Relaxed structures: HgCdSTe

The amount of Ga in HgCdSTe was varied, by putting it in place of one Cd atom in cells of 32 and 16 atoms. In each cell the atoms and the lattice relaxed.

HgCdSTe (P-4m2), relaxed in r2SCAN (our DFT code):
{"group": "P-4m2", "cell": {"a": 4.425, "c": 12.377}, "sites": [["Cd", "2g", 0, 0.5, 0.1391], ["Hg", "2g", 0, 0.5, 0.6397], ["S", "2f", 0.5, 0.5, 0.2475], ["Te", "1a", 0, 0, 0], ["Te", "1d", 0, 0, 0.5]]}

HgCdSTe (P-4m2), relaxed in r2SCAN+SOC (our DFT code):
{"group": "P-4m2", "cell": {"a": 4.414, "c": 12.374}, "sites": [["Cd", "2g", 0, 0.5, 0.1398], ["Hg", "2g", 0, 0.5, 0.6394], ["S", "2f", 0.5, 0.5, 0.2486], ["Te", "1a", 0, 0, 0], ["Te", "1d", 0, 0, 0.5]]}

HgCdSTe (P-4m2), relaxed in PBEsol (CP2K):
{"group": "P-4m2", "cell": {"a": 4.411, "c": 12.421}, "sites": [["Cd", "2g", 0, 0.5, 0.1395], ["Hg", "2g", 0, 0.5, 0.6408], ["S", "2f", 0.5, 0.5, 0.2481], ["Te", "1a", 0, 0, 0], ["Te", "1d", 0, 0, 0.5]]}

Ga substituting for Cd in HgCdSTe (P-4m2), 12.5% Ga, relaxed in r2SCAN (our DFT code):
32
Lattice="0 8.8519 0 -8.8385 0 0 4.4192 4.426 12.351" pbc="T T T"
Te -8.837 0 -0.001
Te -4.421 0 -0.001
Cd -4.351 2.223 1.715
Cd -0.068 2.223 1.715
Cd -4.351 6.629 1.715
Cd -0.068 6.629 1.715
S -6.629 2.275 2.945
S -6.629 6.577 2.945
S -2.21 2.249 3.112
S -2.21 6.603 3.112
Hg -6.629 8.852 4.216
Hg -6.629 4.426 4.417
Hg -2.21 8.852 4.496
Hg -2.21 4.426 4.625
Te -4.494 8.852 6.111
Te 0.074 8.852 6.111
Te -4.493 4.426 6.279
Te 0.074 4.426 6.279
Hg -4.404 6.712 7.905
Hg -0.015 6.712 7.905
Hg -4.404 10.992 7.905
Hg -0.015 10.992 7.905
S -2.21 6.645 9.313
S -2.21 11.059 9.313
S 2.21 6.852 9.42
S 2.21 10.852 9.42
Cd -2.21 4.426 10.62
Cd 2.21 4.426 10.649
Cd -2.21 8.852 10.595
Ga 2.21 8.852 10.652
Te 0.096 8.852 12.254
Te 4.323 8.852 12.254

Ga substituting for Cd in HgCdSTe (P-4m2), 12.5% Ga, relaxed in PBE (our DFT code):
32
Lattice="0 8.9258 0 -8.9164 0 0 4.4582 4.4629 12.5334" pbc="T T T"
Te -8.904 8.926 0.004
Te -4.471 8.926 0.004
Cd -4.397 2.242 1.732
Cd -0.062 2.242 1.732
Cd -4.397 6.684 1.732
Cd -0.062 6.684 1.732
S -6.687 2.282 2.999
S -6.687 6.643 2.999
S -2.229 2.263 3.14
S -2.229 6.662 3.14
Hg -6.687 8.926 4.329
Hg -6.687 4.463 4.477
Hg -2.229 8.926 4.55
Hg -2.229 4.463 4.67
Te -4.518 8.926 6.212
Te 0.06 8.926 6.212
Te -4.527 4.463 6.355
Te 0.069 4.463 6.355
Hg -4.441 6.756 8.018
Hg -0.017 6.756 8.018
Hg -4.441 11.095 8.018
Hg -0.017 11.095 8.018
S -2.229 6.7 9.454
S -2.229 11.152 9.454
S 2.229 6.895 9.557
S 2.229 10.957 9.557
Cd -2.229 4.463 10.781
Cd 2.229 4.463 10.847
Cd -2.229 8.926 10.759
Ga 2.229 8.926 10.805
Te 0.092 8.926 12.438
Te 4.366 8.926 12.438

Ga substituting for Cd in HgCdSTe (P-4m2), 25% Ga, relaxed in r2SCAN (our DFT code):
16
Lattice="-4.4024 4.4135 0 -4.4024 -4.4135 0 4.4024 0 12.3722" pbc="T T T"
Cd -4.402 -2.207 1.704
Cd -4.402 2.207 1.704
S -2.201 -2.282 3
S -2.201 2.282 3
Hg -2.201 0 4.27
Hg -6.604 0 4.608
Te -4.304 0 6.214
Te -0.099 0 6.214
Hg 0 -2.207 7.94
Hg 0 2.207 7.94
S -2.201 -2.412 9.465
S -2.201 2.412 9.465
Cd -2.201 0 10.59
Ga 2.201 0 10.685
Te 0.08 0 12.275
Te 4.322 0 12.275

Ga substituting for Cd in HgCdSTe (P-4m2), 25% Ga, relaxed in PBE (our DFT code):
16
Lattice="-4.4438 4.452 0 -4.4438 -4.452 0 4.4438 0 12.5545" pbc="T T T"
Cd -4.444 -2.226 1.723
Cd -4.444 2.226 1.723
S -2.222 -2.281 3.041
S -2.222 2.281 3.041
Hg -2.222 0 4.384
Hg -6.666 0 4.633
Te -4.367 0 6.301
Te -0.076 0 6.301
Hg 0 -2.226 8.051
Hg 0 2.226 8.051
S -2.222 -2.414 9.598
S -2.222 2.414 9.598
Cd -2.222 0 10.784
Ga 2.222 0 10.832
Te 0.083 0 12.465
Te 4.36 0 12.465

Ga substituting for Cd in HgCdSTe (P-4m2), 25% Ga, relaxed in r2SCAN+SOC (our DFT code):
16
Lattice="-4.3962 4.4075 0 -4.3962 -4.4075 0 4.3962 0 12.3332" pbc="T T T"
Cd -4.396 -2.204 1.706
Cd -4.396 2.204 1.706
S -2.198 -2.274 3.007
S -2.198 2.274 3.007
Hg -2.198 0 4.273
Hg -6.594 0 4.59
Te -4.304 0 6.195
Te -0.092 0 6.195
Hg 0 -2.204 7.911
Hg 0 2.204 7.911
S -2.198 -2.406 9.419
S -2.198 2.406 9.419
Cd -2.198 0 10.544
Ga 2.198 0 10.643
Te 0.078 0 12.236
Te 4.318 0 12.236

Ga substituting for Cd in HgCdSTe (P-4m2), 25% Ga, relaxed in PBEsol (CP2K):
16
Lattice="-4.3926 4.4149 0 -4.3926 -4.4149 0 4.3926 0 12.3192" pbc="T T T"
Cd -4.393 -2.207 1.697
Cd -4.393 2.207 1.697
S -2.196 -2.277 3.02
S -2.196 2.277 3.02
Hg -2.196 0 4.25
Hg -6.589 0 4.574
Te -4.294 0 6.186
Te -0.099 0 6.186
Hg 0 -2.207 7.929
Hg 0 2.207 7.929
S -2.196 -2.389 9.395
S -2.196 2.389 9.395
Cd -2.196 0 10.506
Ga 2.196 0 10.628
Te 0.065 0 12.231
Te 4.328 0 12.231
